Relaxed structures: Si5C

Films of Si5C with (100) faces were cut to different thicknesses. Each has the bulk's composition, and bare surfaces. The in-plane lattice was held at the bulk's, and all atoms relaxed.

Si5C (Imm2), relaxed in PBEsol (GPAW):
{"group": "Imm2", "cell": {"a": 3.541, "b": 10.819, "c": 5.092}, "sites": [["C", "2a", 0, 0, 0.4995], ["Si", "2b", 0, 0.5, 0.1931], ["Si", "4d", 0, 0.1439, 0.2833], ["Si", "4d", 0, 0.3364, 0.4954]]}

The (100) surface of Si5C (Imm2), 3.5 Å film, relaxed in PBEsol (GPAW):
12
Lattice="5.092 0 0 0 10.8189 0 0 0 14.7705" pbc="T T F"
Si 0.216 1.961 6.04
Si 0.216 8.858 6.04
Si 1.131 0 6.958
C 0.24 5.409 7.119
Si 1.008 3.769 7.332
Si 1.008 7.05 7.332
Si 3.554 1.641 7.438
Si 3.554 9.178 7.438
C 2.786 0 7.651
Si 3.677 5.409 7.812
Si 2.762 3.448 8.73
Si 2.762 7.371 8.73

The (100) surface of Si5C (Imm2), 5.3 Å film, relaxed in PBEsol (GPAW):
18
Lattice="5.092 0 0 0 10.8189 0 0 0 16.541" pbc="T T F"
Si 5.025 1.735 6.137
Si 5.025 9.084 6.137
C 0.22 5.409 6.673
Si 1.307 0 6.946
Si 0.893 3.75 6.881
Si 0.893 7.069 6.881
C 2.705 0 8.271
Si 3.912 1.508 8.271
Si 2.777 3.574 8.271
Si 4.292 5.409 8.271
Si 2.777 7.245 8.271
Si 3.912 9.311 8.271
Si 1.307 0 9.595
Si 0.893 3.75 9.66
Si 0.893 7.069 9.66
C 0.22 5.409 9.868
Si 5.025 1.735 10.404
Si 5.025 9.084 10.404

The (100) surface of Si5C (Imm2), 7.1 Å film, relaxed in PBEsol (GPAW):
24
Lattice="5.092 0 0 0 10.8189 0 0 0 18.3116" pbc="T T F"
Si 4.999 1.739 6.214
Si 4.999 9.08 6.214
C 0.212 5.409 6.767
Si 0.935 3.763 6.863
Si 0.935 7.056 6.863
Si 1.224 0 7.087
Si 3.756 1.524 8.248
Si 2.732 3.606 8.236
Si 4.205 5.409 8.237
Si 2.732 7.213 8.236
Si 3.756 9.295 8.248
C 2.615 0 8.365
C 0.069 5.409 9.947
Si 1.659 0 10.074
Si 0.186 1.803 10.076
Si 1.21 3.886 10.063
Si 1.21 6.933 10.063
Si 0.186 9.016 10.076
Si 3.77 5.409 11.225
Si 3.481 1.647 11.449
Si 3.481 9.172 11.449
C 2.758 0 11.545
Si 2.453 3.671 12.098
Si 2.453 7.148 12.098
